Relaxed structures: MoP

Biaxial strain was applied to MoP in the (11-20) plane. Positive strain is tensile. The atoms and the rest of the lattice relaxed, so that the only stress is the imposed one.

MoP (P-6m2), relaxed in BLYP (VASP):
{"group": "P-6m2", "cell": {"a": 3.313, "c": 3.225}, "sites": [["Mo", "1e", "2/3", "1/3", 0], ["P", "1b", 0, 0, 0.5]]}

MoP (P-6m2), relaxed in HISS (our DFT code):
{"group": "P-6m2", "cell": {"a": 3.185, "c": 3.163}, "sites": [["Mo", "1e", "2/3", "1/3", 0], ["P", "1b", 0, 0, 0.5]]}

MoP (P-6m2), -2% biaxial strain in the (11-20) plane, relaxed in BLYP (VASP):
{"group": "Amm2", "cell": {"a": 3.16, "b": 3.368, "c": 5.623}, "sites": [["Mo", "2a", 0, 0, 0.9983], ["P", "2b", 0.5, 0, 0.335]]}

MoP (P-6m2), -2% biaxial strain in the (11-20) plane, relaxed in r2SCAN+rVV10 (our DFT code):
{"group": "Amm2", "cell": {"a": 3.114, "b": 3.283, "c": 5.479}, "sites": [["Mo", "2a", 0, 0, 0.9981], ["P", "2b", 0.5, 0, 0.3352]]}

MoP (P-6m2), -2% biaxial strain in the (11-20) plane, relaxed in HISS (our DFT code):
{"group": "Amm2", "cell": {"a": 3.099, "b": 3.235, "c": 5.407}, "sites": [["Mo", "2a", 0, 0, 0.9982], ["P", "2b", 0.5, 0, 0.3351]]}

MoP (P-6m2), -1% biaxial strain in the (11-20) plane, relaxed in BLYP (VASP):
{"group": "Amm2", "cell": {"a": 3.193, "b": 3.339, "c": 5.681}, "sites": [["Mo", "2a", 0, 0, 0.9992], ["P", "2b", 0.5, 0, 0.3341]]}

MoP (P-6m2), -1% biaxial strain in the (11-20) plane, relaxed in r2SCAN+rVV10 (our DFT code):
{"group": "Amm2", "cell": {"a": 3.145, "b": 3.254, "c": 5.535}, "sites": [["Mo", "2a", 0, 0, 0.9991], ["P", "2b", 0.5, 0, 0.3342]]}

MoP (P-6m2), -1% biaxial strain in the (11-20) plane, relaxed in HISS (our DFT code):
{"group": "Amm2", "cell": {"a": 3.131, "b": 3.209, "c": 5.462}, "sites": [["Mo", "2a", 0, 0, 0.9992], ["P", "2b", 0.5, 0, 0.3342]]}

MoP (P-6m2), +1% biaxial strain in the (11-20) plane, relaxed in BLYP (VASP):
{"group": "Amm2", "cell": {"a": 3.257, "b": 3.289, "c": 5.795}, "sites": [["Mo", "2a", 0, 0, 0.9994], ["P", "2b", 0.5, 0, 0.6673]]}

MoP (P-6m2), +1% biaxial strain in the (11-20) plane, relaxed in r2SCAN+rVV10 (our DFT code):
{"group": "Amm2", "cell": {"a": 3.209, "b": 3.204, "c": 5.646}, "sites": [["Mo", "2a", 0, 0, 0.9993], ["P", "2b", 0.5, 0, 0.6674]]}

MoP (P-6m2), +1% biaxial strain in the (11-20) plane, relaxed in HISS (our DFT code):
{"group": "Amm2", "cell": {"a": 3.194, "b": 3.164, "c": 5.572}, "sites": [["Mo", "2a", 0, 0, 0.9993], ["P", "2b", 0.5, 0, 0.6674]]}

MoP (P-6m2), +2% biaxial strain in the (11-20) plane, relaxed in BLYP (VASP):
{"group": "Amm2", "cell": {"a": 3.289, "b": 3.268, "c": 5.853}, "sites": [["Mo", "2a", 0, 0, 0.9989], ["P", "2b", 0.5, 0, 0.6678]]}

MoP (P-6m2), +2% biaxial strain in the (11-20) plane, relaxed in OFR2 (VASP):
{"group": "Amm2", "cell": {"a": 3.241, "b": 3.18, "c": 5.701}, "sites": [["Mo", "2a", 0, 0, 0.9986], ["P", "2b", 0.5, 0, 0.6681]]}

MoP (P-6m2), +2% biaxial strain in the (11-20) plane, relaxed in r2SCAN+rVV10 (our DFT code):
{"group": "Amm2", "cell": {"a": 3.241, "b": 3.182, "c": 5.702}, "sites": [["Mo", "2a", 0, 0, 0.9986], ["P", "2b", 0.5, 0, 0.668]]}

MoP (P-6m2), +2% biaxial strain in the (11-20) plane, relaxed in HISS (our DFT code):
{"group": "Amm2", "cell": {"a": 3.226, "b": 3.144, "c": 5.627}, "sites": [["Mo", "2a", 0, 0, 0.9987], ["P", "2b", 0.5, 0, 0.6679]]}

MoP (P-6m2), +2% biaxial strain in the (11-20) plane, other dimensions held, relaxed in BLYP (VASP):
{"group": "Amm2", "cell": {"a": 3.289, "b": 3.313, "c": 5.853}, "sites": [["Mo", "2a", 0, 0, 0.9993], ["P", "2b", 0.5, 0, 0.6673]]}

MoP (P-6m2), +2% biaxial strain in the (11-20) plane, other dimensions held, relaxed in r2SCAN+rVV10 (our DFT code):
{"group": "Amm2", "cell": {"a": 3.241, "b": 3.228, "c": 5.702}, "sites": [["Mo", "2a", 0, 0, 0.9992], ["P", "2b", 0.5, 0, 0.6674]]}

MoP (P-6m2), +2% biaxial strain in the (11-20) plane, other dimensions held, relaxed in HISS (our DFT code):
{"group": "Amm2", "cell": {"a": 3.226, "b": 3.185, "c": 5.627}, "sites": [["Mo", "2a", 0, 0, 0.9993], ["P", "2b", 0.5, 0, 0.6674]]}
